Computed properties of CaCoNiSiGe (P4mm)

CaCoNiSiGe was built from CaCo2SiGe (I4mm) by making a 2 + 2 superlattice of Co and Ru (001) planes, then replacing Ru by Ni.

Method
Structure relaxed by r2SCAN in the program VASP. Relaxed separately: PBEsol (VASP), the machine-learned potential MACE-MPA-0 and vdW-DF2 (VASP).

Computing times, on virtual CPUs of a shared AMD EPYC server
Method | k-points | One run
r2SCAN (VASP) | 7×7×2 | not given
r2SCAN (GPAW) | 7×7×2 | 2.9 h on 8 CPUs
PBEsol (VASP) | 7×7×2 | not given
vdW-DF2 (VASP) | 7×7×2 | not given
MACE-MPA-0 | n/a | under 1 s on 1 CPU
One run is the wall time to compute the 20-atom cell from scratch, at fixed geometry with those k-points, plus any analysis of its bands, orbitals and charges, which differs between methods.

The properties listed below are for a state with no moment on Co or Ni. vdW-DF2 is the second nonlocal van der Waals functional, made for molecules. The density of states is a broadened average over interpolated bands, and can be 20% or more from the value at the Fermi level itself.

Structure
The crystal is tetragonal, P4mm (No. 99), with a = 3.950 Å, c = 19.901 Å. Its sites are Si 1a (0, 0, 0.1837), 1a (0, 0, 0.6816), 1b (1/2, 1/2, 0.4329), 1b (1/2, 1/2, 0.9323); Ca 1b (1/2, 1/2, 0.2501), 1b (1/2, 1/2, 3/4), 1a (0, 0, 0.5004), 1a (0, 0, 0.9997); Ni 2c (0, 1/2, 0.1278), 2c (0, 1/2, 0.3774); Co 2c (0, 1/2, 0.6273), 2c (0, 1/2, 0.8777); Ge 1b (1/2, 1/2, 0.0645), 1b (1/2, 1/2, 0.5648), 1a (0, 0, 0.3137), 1a (0, 0, 0.8154).

Properties
Property | r2SCAN | PBEsol | MACE-MPA-0 | vdW-DF2
Formation energy (eV/atom) | −0.551 | −0.620 | −0.570 | −0.480
Volume per atom (Å³) | 15.52 | 15.26 | 15.87 | 17.01
Bulk modulus (GPa) | n/a | n/a | 98 | n/a
Density of states within 0.4 eV of E_F (states/eV per atom) | 0.54 | 0.59 | n/a | 0.67

It has no band gap in r2SCAN, and the states at the Fermi level are mainly Ni d and Co d.

Stability
At 0 K, MACE-MPA-0 finds no imaginary vibration in a supercell of 80 atoms.